Relaxed structures: Zn3P2

In Zn3P2, every Zn atom was replaced by Be, Mg, Cd or Hg. Each began in the structure of Zn3P2, and the atoms and the lattice relaxed within its symmetry.

Zn3P2 (Ia-3), relaxed in r2SCAN:
{"group": "Ia-3", "cell": {"a": 11.344}, "sites": [["P", "8a", 0, 0, 0], ["P", "24d", 0, 0.25, 0.259], ["Zn", "48e", 0.109, 0.1441, 0.6187]]}

Zn3P2 (Ia-3), relaxed in PBEsol:
{"group": "Ia-3", "cell": {"a": 11.269}, "sites": [["P", "8a", 0, 0, 0], ["P", "24d", 0, 0.25, 0.259], ["Zn", "48e", 0.1104, 0.1418, 0.62]]}

Be3P2 (Ia-3), relaxed in r2SCAN:
{"group": "Ia-3", "cell": {"a": 10.195}, "sites": [["Be", "48e", 0.1194, 0.1295, 0.624], ["P", "8a", 0, 0, 0], ["P", "24d", 0, 0.25, 0.2564]]}

Be3P2 (Ia-3), relaxed in PBEsol:
{"group": "Ia-3", "cell": {"a": 10.131}, "sites": [["Be", "48e", 0.1205, 0.1286, 0.6241], ["P", "8a", 0, 0, 0], ["P", "24d", 0, 0.25, 0.2547]]}

Mg3P2 (Ia-3), relaxed in r2SCAN:
{"group": "Ia-3", "cell": {"a": 12.01}, "sites": [["Mg", "48e", 0.1038, 0.1363, 0.6299], ["P", "8a", 0, 0, 0], ["P", "24d", 0, 0.25, 0.2737]]}

Mg3P2 (Ia-3), relaxed in PBEsol:
{"group": "Ia-3", "cell": {"a": 11.987}, "sites": [["Mg", "48e", 0.1032, 0.1368, 0.6298], ["P", "8a", 0, 0, 0], ["P", "24d", 0, 0.25, 0.2745]]}

Cd3P2 (Ia-3), relaxed in r2SCAN:
{"group": "Ia-3", "cell": {"a": 12.38}, "sites": [["Cd", "48e", 0.1032, 0.1472, 0.6207], ["P", "8a", 0, 0, 0], ["P", "24d", 0, 0.25, 0.2659]]}

Cd3P2 (Ia-3), relaxed in PBEsol:
{"group": "Ia-3", "cell": {"a": 12.264}, "sites": [["Cd", "48e", 0.104, 0.146, 0.6212], ["P", "8a", 0, 0, 0], ["P", "24d", 0, 0.25, 0.2657]]}

Hg3P2 (Ia-3), unstable to distortion according to a learned potential, relaxed in PBEsol:
{"group": "Ia-3", "cell": {"a": 12.399}, "sites": [["Hg", "48e", 0.101, 0.1593, 0.6083], ["P", "8a", 0, 0, 0], ["P", "24d", 0, 0.25, 0.2564]]}
